Sc4PN3 (Pm-3m)

Sc4PN3 was modelled from ScN (Fm-3m) by replacing 25% of the N by P in an ordered pattern.

We optimised the atoms and lattice with plane-wave r2SCAN in our DFT code, keeping the symmetry. We then ran RPA@r2SCAN (VASP) on the result. For comparison we relaxed it with the hybrid HISS (our DFT code) and PBEsol (our DFT code).

Computing times, on virtual CPUs of a shared Intel Xeon server
Method | k-points | One run
r2SCAN (our DFT code) | 8×8×8 | 40 s on 1 CPU
r2SCAN (VASP) | 8×8×8 | not given
PBEsol (our DFT code) | 8×8×8 | 27 s on 1 CPU
HSE06 (our DFT code) | 8×8×8 | 64 s on 6 CPUs
HISS (our DFT code) | 8×8×8 | 88 s on 6 CPUs
RPA@r2SCAN (VASP) | n/a | not given
One run is the wall time to compute the 8-atom cell from scratch, at fixed geometry with those k-points, plus any analysis of its bands, orbitals and charges, which differs between methods. The RPA's time for a cell covers about twenty starts of its program, on the primitive cell and several k-meshes, which count as one run.

A machine-learned potential finds that this structure, once disturbed, distorts and gains at least 39 meV per atom. The formation energy's elemental references include orthorhombic P. The RPA's numerical error is about 5 meV per atom in a crystal with a clear gap and 15 in one without, or at times three times that, so it doesn't resolve smaller differences. HISS is a doubly range-separated hybrid on PBE, with exact exchange only at middle range.

Property | r2SCAN | HISS | PBEsol | RPA@r2SCAN
Band gap (eV) | 0.00 | 0.28 | 0.00 | n/a
Formation energy (eV/atom) | −1.699 | n/a | −1.589 | −1.591
Volume per atom (Å³) | 13.33 | 13.21 | 12.97 | n/a
Bulk modulus (GPa) | n/a | 172 | 161 | n/a
Shear modulus (GPa) | n/a | 136 | 122 | n/a
Debye temperature from elasticity (K) | n/a | 814 | 769 | n/a

It has no band gap in r2SCAN.

At 0 K, r2SCAN finds it unstable, with imaginary vibration at the zone centre (down to 85i cm⁻¹), though PBEsol finds no imaginary vibration at the zone centre.

The crystal is cubic (Pm-3m). Its primitive cell in POSCAR format:
Sc4PN3
1.0
0 4.7419 0
0 0 4.7419
4.7419 0 0
P N Sc
1 3 4
Direct
0.5 0.5 0.5
0.5 0 0
0 0.5 0
0 0 0.5
0 0 0
0 0.5 0.5
0.5 0 0.5
0.5 0.5 0